Relaxed structures: Ti3Ta3Al2C4

In Ti3Ta3Al2C4, every Ta atom was replaced by Nb or W. Each began in the structure of Ti3Ta3Al2C4, and the atoms and the lattice relaxed within its symmetry.

Ti3Ta3Al2C4 (P3m1), relaxed in r2SCAN (our DFT code):
{"group": "P3m1", "cell": {"a": 3.082, "c": 18.74}, "sites": [["Al", "1a", 0, 0, 0.2522], ["Al", "1a", 0, 0, 0.7494], ["C", "1b", "1/3", "2/3", 0.566], ["C", "1b", "1/3", "2/3", 0.9323], ["C", "1c", "2/3", "1/3", 0.0685], ["C", "1c", "2/3", "1/3", 0.4297], ["Ta", "1b", "1/3", "2/3", 0.1321], ["Ta", "1c", "2/3", "1/3", 0.6303], ["Ta", "1c", "2/3", "1/3", 0.8679], ["Ti", "1a", 0, 0, 0.4995], ["Ti", "1a", 0, 0, 0.9999], ["Ti", "1b", "1/3", "2/3", 0.3722]]}

Ti3Ta3Al2C4 (P3m1), relaxed in PBEsol (our DFT code):
{"group": "P3m1", "cell": {"a": 3.068, "c": 18.622}, "sites": [["Al", "1a", 0, 0, 0.2526], ["Al", "1a", 0, 0, 0.7493], ["C", "1b", "1/3", "2/3", 0.5654], ["C", "1b", "1/3", "2/3", 0.9328], ["C", "1c", "2/3", "1/3", 0.0683], ["C", "1c", "2/3", "1/3", 0.4298], ["Ta", "1b", "1/3", "2/3", 0.132], ["Ta", "1c", "2/3", "1/3", 0.6296], ["Ta", "1c", "2/3", "1/3", 0.8683], ["Ti", "1a", 0, 0, 0.0001], ["Ti", "1a", 0, 0, 0.4992], ["Ti", "1b", "1/3", "2/3", 0.3725]]}

Ti3Ta3Al2C4 (P3m1), relaxed in GAM (VASP):
{"group": "P3m1", "cell": {"a": 3.05, "c": 18.743}, "sites": [["Al", "1a", 0, 0, 0.2526], ["Al", "1a", 0, 0, 0.7495], ["C", "1b", "1/3", "2/3", 0.5648], ["C", "1b", "1/3", "2/3", 0.9335], ["C", "1c", "2/3", "1/3", 0.0677], ["C", "1c", "2/3", "1/3", 0.4295], ["Ta", "1b", "1/3", "2/3", 0.1322], ["Ta", "1c", "2/3", "1/3", 0.6301], ["Ta", "1c", "2/3", "1/3", 0.8684], ["Ti", "1a", 0, 0, 0.0002], ["Ti", "1a", 0, 0, 0.4997], ["Ti", "1b", "1/3", "2/3", 0.3718]]}

Ti3Ta3Al2C4 (P3m1), relaxed in TPSS (VASP):
{"group": "P3m1", "cell": {"a": 3.085, "c": 18.738}, "sites": [["Al", "1a", 0, 0, 0.2526], ["Al", "1a", 0, 0, 0.7494], ["C", "1b", "1/3", "2/3", 0.5656], ["C", "1b", "1/3", "2/3", 0.9327], ["C", "1c", "2/3", "1/3", 0.0684], ["C", "1c", "2/3", "1/3", 0.4296], ["Ta", "1b", "1/3", "2/3", 0.1327], ["Ta", "1c", "2/3", "1/3", 0.6305], ["Ta", "1c", "2/3", "1/3", 0.8677], ["Ti", "1a", 0, 0, 0.0001], ["Ti", "1a", 0, 0, 0.4993], ["Ti", "1b", "1/3", "2/3", 0.3715]]}

Ti3Nb3Al2C4 (P3m1), relaxed in r2SCAN (our DFT code):
{"group": "P3m1", "cell": {"a": 3.092, "c": 18.793}, "sites": [["Al", "1a", 0, 0, 0.2524], ["Al", "1a", 0, 0, 0.7494], ["C", "1b", "1/3", "2/3", 0.5652], ["C", "1b", "1/3", "2/3", 0.933], ["C", "1c", "2/3", "1/3", 0.0683], ["C", "1c", "2/3", "1/3", 0.4296], ["Nb", "1b", "1/3", "2/3", 0.1322], ["Nb", "1c", "2/3", "1/3", 0.6296], ["Nb", "1c", "2/3", "1/3", 0.8684], ["Ti", "1a", 0, 0, 0.0002], ["Ti", "1a", 0, 0, 0.4993], ["Ti", "1b", "1/3", "2/3", 0.3726]]}

Ti3Nb3Al2C4 (P3m1), relaxed in GAM (VASP):
{"group": "P3m1", "cell": {"a": 3.059, "c": 18.777}, "sites": [["Al", "1a", 0, 0, 0.2527], ["Al", "1a", 0, 0, 0.7494], ["C", "1b", "1/3", "2/3", 0.5646], ["C", "1b", "1/3", "2/3", 0.9337], ["C", "1c", "2/3", "1/3", 0.0678], ["C", "1c", "2/3", "1/3", 0.4295], ["Nb", "1b", "1/3", "2/3", 0.1323], ["Nb", "1c", "2/3", "1/3", 0.6297], ["Nb", "1c", "2/3", "1/3", 0.8686], ["Ti", "1a", 0, 0, 0.0003], ["Ti", "1a", 0, 0, 0.4994], ["Ti", "1b", "1/3", "2/3", 0.372]]}

Ti3W3Al2C4 (P3m1), relaxed in GAM (VASP):
{"group": "P3m1", "cell": {"a": 2.967, "c": 18.751}, "sites": [["Al", "1a", 0, 0, 0.2512], ["Al", "1a", 0, 0, 0.7488], ["C", "1b", "1/3", "2/3", 0.5671], ["C", "1b", "1/3", "2/3", 0.9324], ["C", "1c", "2/3", "1/3", 0.0669], ["C", "1c", "2/3", "1/3", 0.4311], ["Ti", "1a", 0, 0, 0.5011], ["Ti", "1a", 0, 0, 0.9999], ["Ti", "1b", "1/3", "2/3", 0.3708], ["W", "1b", "1/3", "2/3", 0.1331], ["W", "1c", "2/3", "1/3", 0.6314], ["W", "1c", "2/3", "1/3", 0.8661]]}

Ti3W3Al2C4 (P3m1), relaxed in TPSS (VASP):
{"group": "P3m1", "cell": {"a": 3.003, "c": 18.707}, "sites": [["Al", "1a", 0, 0, 0.2507], ["Al", "1a", 0, 0, 0.7489], ["C", "1b", "1/3", "2/3", 0.5683], ["C", "1b", "1/3", "2/3", 0.931], ["C", "1c", "2/3", "1/3", 0.0676], ["C", "1c", "2/3", "1/3", 0.4312], ["Ti", "1a", 0, 0, 0.5012], ["Ti", "1a", 0, 0, 0.9997], ["Ti", "1b", "1/3", "2/3", 0.3704], ["W", "1b", "1/3", "2/3", 0.1336], ["W", "1c", "2/3", "1/3", 0.6326], ["W", "1c", "2/3", "1/3", 0.865]]}
